Relaxed structures: ZnS

The amount of Cu in ZnS was varied, by putting it in place of one Zn atom in cells of 32, 16 and 8 atoms. In each cell the atoms and the lattice relaxed.

Cu substituting for Zn in ZnS (F-43m), 6.25% Cu, relaxed in r2SCAN:
{"group": "I-43m", "cell": {"a": 10.751}, "sites": [["Cu", "2a", 0, 0, 0], ["S", "8c", 0.1229, 0.1229, 0.8771], ["S", "24g", 0.1251, 0.1251, 0.3747], ["Zn", "6b", 0, 0, 0.5], ["Zn", "24g", 0.0011, 0.2487, 0.7513]]}

Cu substituting for Zn in ZnS (F-43m), 6.25% Cu, relaxed in PBEsol:
{"group": "I-43m", "cell": {"a": 10.682}, "sites": [["Cu", "2a", 0, 0, 0], ["S", "8c", 0.1224, 0.1224, 0.8776], ["S", "24g", 0.1251, 0.1251, 0.3747], ["Zn", "6b", 0, 0, 0.5], ["Zn", "24g", 0.0014, 0.2486, 0.7514]]}

Cu substituting for Zn in ZnS (F-43m), 6.25% Cu, relaxed in r2SCAN+rVV10:
{"group": "I-43m", "cell": {"a": 10.709}, "sites": [["Cu", "2a", 0, 0, 0], ["S", "8c", 0.1228, 0.1228, 0.8772], ["S", "24g", 0.1251, 0.1251, 0.3747], ["Zn", "6b", 0, 0, 0.5], ["Zn", "24g", 0.0012, 0.2487, 0.7513]]}

Cu substituting for Zn in ZnS (F-43m), 12.5% Cu, relaxed in r2SCAN:
{"group": "F-43m", "cell": {"a": 10.723}, "sites": [["Cu", "4a", 0, 0, 0], ["S", "16e", 0.1231, 0.1231, 0.8769], ["S", "16e", 0.1251, 0.1251, 0.3749], ["Zn", "4b", 0, 0, 0.5], ["Zn", "24g", 0.0017, 0.25, 0.75]]}

Cu substituting for Zn in ZnS (F-43m), 12.5% Cu, relaxed in PBEsol:
{"group": "F-43m", "cell": {"a": 10.652}, "sites": [["Cu", "4a", 0, 0, 0], ["S", "16e", 0.1226, 0.1226, 0.8774], ["S", "16e", 0.1252, 0.1252, 0.3748], ["Zn", "4b", 0, 0, 0.5], ["Zn", "24g", 0.002, 0.25, 0.75]]}

Cu substituting for Zn in ZnS (F-43m), 12.5% Cu, relaxed in r2SCAN+rVV10:
{"group": "F-43m", "cell": {"a": 10.681}, "sites": [["Cu", "4a", 0, 0, 0], ["S", "16e", 0.1231, 0.1231, 0.8769], ["S", "16e", 0.1252, 0.1252, 0.3748], ["Zn", "4b", 0, 0, 0.5], ["Zn", "24g", 0.0017, 0.25, 0.75]]}

Cu substituting for Zn in ZnS (F-43m), 25% Cu, spin-polarized, relaxed in r2SCAN:
{"group": "P-43m", "cell": {"a": 5.337}, "sites": [["Cu", "1a", 0, 0, 0], ["S", "4e", 0.2465, 0.2465, 0.7535], ["Zn", "3c", 0, 0.5, 0.5]]}

Cu substituting for Zn in ZnS (F-43m), 25% Cu, spin-polarized, relaxed in PBEsol:
{"group": "P-43m", "cell": {"a": 5.299}, "sites": [["Cu", "1a", 0, 0, 0], ["S", "4e", 0.2456, 0.2456, 0.7544], ["Zn", "3c", 0, 0.5, 0.5]]}

Cu substituting for Zn in ZnS (F-43m), 25% Cu, spin-polarized, relaxed in r2SCAN+rVV10:
{"group": "P-43m", "cell": {"a": 5.315}, "sites": [["Cu", "1a", 0, 0, 0], ["S", "4e", 0.2464, 0.2464, 0.7536], ["Zn", "3c", 0, 0.5, 0.5]]}
